Relaxed structures: HfSe2

Shear strain was applied to HfSe2 between [11-20] and [1-100]. The strain is the decrease of the right angle between them, in hundredths of a radian. Only the atoms relaxed in the strained cells.

HfSe2 (P-3m1), +1.12% shear strain between [11-20] and [1-100], relaxed in HSE06+D3 (VASP):
{"group": "P-1", "cell": {"a": 3.718, "b": 3.736, "c": 6.33, "alpha": 90.0, "beta": 90.0, "gamma": 119.52}, "sites": [["Hf", "1a", 0, 0, 0], ["Se", "2i", 0.3334, 0.6653, 0.7541]]}

HfSe2 (P-3m1), +1.12% shear strain between [11-20] and [1-100], relaxed in rev-vdW-DF2 (VASP):
{"group": "P-1", "cell": {"a": 3.716, "b": 3.735, "c": 6.166, "alpha": 90.0, "beta": 90.0, "gamma": 119.52}, "sites": [["Hf", "1a", 0, 0, 0], ["Se", "2i", 0.3334, 0.6652, 0.7435]]}

HfSe2 (P-3m1), +1.12% shear strain between [11-20] and [1-100], relaxed in r2SCAN+D3(BJ) (VASP):
{"group": "P-1", "cell": {"a": 3.726, "b": 3.744, "c": 6.199, "alpha": 90.0, "beta": 90.0, "gamma": 119.52}, "sites": [["Hf", "1a", 0, 0, 0], ["Se", "2i", 0.3334, 0.6653, 0.7493]]}

HfSe2 (P-3m1), +2.25% shear strain between [11-20] and [1-100], relaxed in HSE06+D3 (VASP):
{"group": "P-1", "cell": {"a": 3.699, "b": 3.736, "c": 6.33, "alpha": 90.0, "beta": 90.0, "gamma": 119.03}, "sites": [["Hf", "1a", 0, 0, 0], ["Se", "2i", 0.3334, 0.6639, 0.7541]]}

HfSe2 (P-3m1), +2.25% shear strain between [11-20] and [1-100], relaxed in rev-vdW-DF2 (VASP):
{"group": "P-1", "cell": {"a": 3.698, "b": 3.735, "c": 6.166, "alpha": 90.0, "beta": 90.0, "gamma": 119.03}, "sites": [["Hf", "1a", 0, 0, 0], ["Se", "2i", 0.3334, 0.6637, 0.7435]]}

HfSe2 (P-3m1), +2.25% shear strain between [11-20] and [1-100], relaxed in r2SCAN+D3(BJ) (VASP):
{"group": "P-1", "cell": {"a": 3.707, "b": 3.744, "c": 6.199, "alpha": 90.0, "beta": 90.0, "gamma": 119.03}, "sites": [["Hf", "1a", 0, 0, 0], ["Se", "2i", 0.3334, 0.664, 0.7493]]}

HfSe2 (P-3m1), +3.38% shear strain between [11-20] and [1-100], relaxed in HSE06+D3 (VASP):
{"group": "P-1", "cell": {"a": 3.681, "b": 3.736, "c": 6.33, "alpha": 90.0, "beta": 90.0, "gamma": 118.54}, "sites": [["Hf", "1a", 0, 0, 0], ["Se", "2i", 0.3336, 0.6626, 0.7541]]}

HfSe2 (P-3m1), +3.38% shear strain between [11-20] and [1-100], relaxed in rev-vdW-DF2 (VASP):
{"group": "P-1", "cell": {"a": 3.68, "b": 3.735, "c": 6.166, "alpha": 90.0, "beta": 90.0, "gamma": 118.54}, "sites": [["Hf", "1a", 0, 0, 0], ["Se", "2i", 0.3336, 0.6623, 0.7435]]}

HfSe2 (P-3m1), +3.38% shear strain between [11-20] and [1-100], relaxed in r2SCAN+D3(BJ) (VASP):
{"group": "P-1", "cell": {"a": 3.689, "b": 3.744, "c": 6.199, "alpha": 90.0, "beta": 90.0, "gamma": 118.54}, "sites": [["Hf", "1a", 0, 0, 0], ["Se", "2i", 0.3336, 0.6626, 0.7493]]}
